Ni8Sb (I4/mmm)

The starting structure is a calculated one from the Alexandria database (agm003267189).

Structure relaxed by PBEsol in our DFT code. Also run on that structure: the hybrid HSE06 (our DFT code) and r2SCAN (VASP). Relaxed separately: the machine-learned potential PET-OMat-S.

Computing times, on virtual CPUs of a shared AMD EPYC server
Method | k-points | One run
PBEsol (our DFT code) | 9×9×9 | 80 s on 1 CPU
r2SCAN (VASP) | 9×9×9 | not given
HSE06 (our DFT code) | 9×9×9 | 2.1 min on 16 CPUs
HSE12s (our DFT code) | 9×9×9 | 2.5 min on 16 CPUs
PET-OMat-S | n/a | under 1 s on 1 CPU
PBEsol+DMFT (w2dynamics) | 10×10×10 | not given
One run is the wall time to compute the 9-atom cell from scratch, at fixed geometry with those k-points, plus any analysis of its bands, orbitals and charges, which differs between methods. DMFT's k-points and times are for primitive cells, which can have fewer atoms, and one run covers its bands and all the iterations of its loop.

HSE06 tends to make a metal's bands too wide and its moments too large, so a GGA is often nearer to measurement. The density of states is a broadened average over interpolated bands, and can be 20% or more from the value at the Fermi level itself. The spins were started parallel, and another order may lie lower.

The crystal is tetragonal, I4/mmm (No. 139), with a = 7.513 Å, c = 3.587 Å. Its sites are Ni 8h (0.327, 0.327, 0), 8i (0, 0.340, 0); Sb 2a (0, 0, 0).

Formation energy (eV/atom): PBEsol gives −0.054, PET-OMat-S gives −0.030
Spin moment per atom (μB): PBEsol gives 0.20, HSE06 gives 0.56, r2SCAN gives 0.40
Volume per atom (Å³): PBEsol gives 11.25, PET-OMat-S gives 11.67
Bulk modulus (GPa): PBEsol gives 213, PET-OMat-S gives 185
Density of states at E_F (states/eV per atom): PBEsol gives 1.42, HSE06 gives 0.39, r2SCAN gives 1.08
Shear modulus (GPa): PBEsol gives 81, PET-OMat-S gives 63
Debye temperature from elasticity (K): PBEsol gives 430, PET-OMat-S gives 383
Highest phonon at Γ (cm⁻¹): PBEsol gives 279, PET-OMat-S gives 264

It has no band gap in PBEsol, and the states at the Fermi level are mainly Ni d. It has none in HSE06 or HSE12s either. The hybrid HSE12s in our DFT code disagrees on the spin moment per atom, giving 0.73 μB. Dynamical mean-field theory (PBEsol+DMFT in w2dynamics; U = 8.5 eV and J = 0.93 eV on Ni d; a static U of 2 eV on Sb p) describes the paramagnet at 600 K. Such results depend on U and J, and some true Mott insulators stay metals. The paramagnet is a Fermi liquid. It has a mass enhancement of 1.9 and no large unscreened d moment.

At 0 K, PBEsol finds no imaginary vibration at the zone centre.